Relaxed structures: NbO2

In NbO2, every Nb atom was replaced by Ge, Ta or W. Each began in the structure of NbO2, and the atoms and the lattice relaxed within its symmetry.

TaO2 (P42/mnm), unstable to distortion according to a learned potential, relaxed in LDA (VASP):
{"group": "P4_2/mnm", "cell": {"a": 4.919, "c": 2.848}, "sites": [["O", "4f", 0.2126, 0.7874, 0.5], ["Ta", "2a", 0, 0, 0]]}

WO2 (P42/mnm), relaxed in LDA (VASP):
{"group": "P4_2/mnm", "cell": {"a": 4.936, "c": 2.669}, "sites": [["O", "4f", 0.2195, 0.7805, 0.5], ["W", "2a", 0, 0, 0]]}
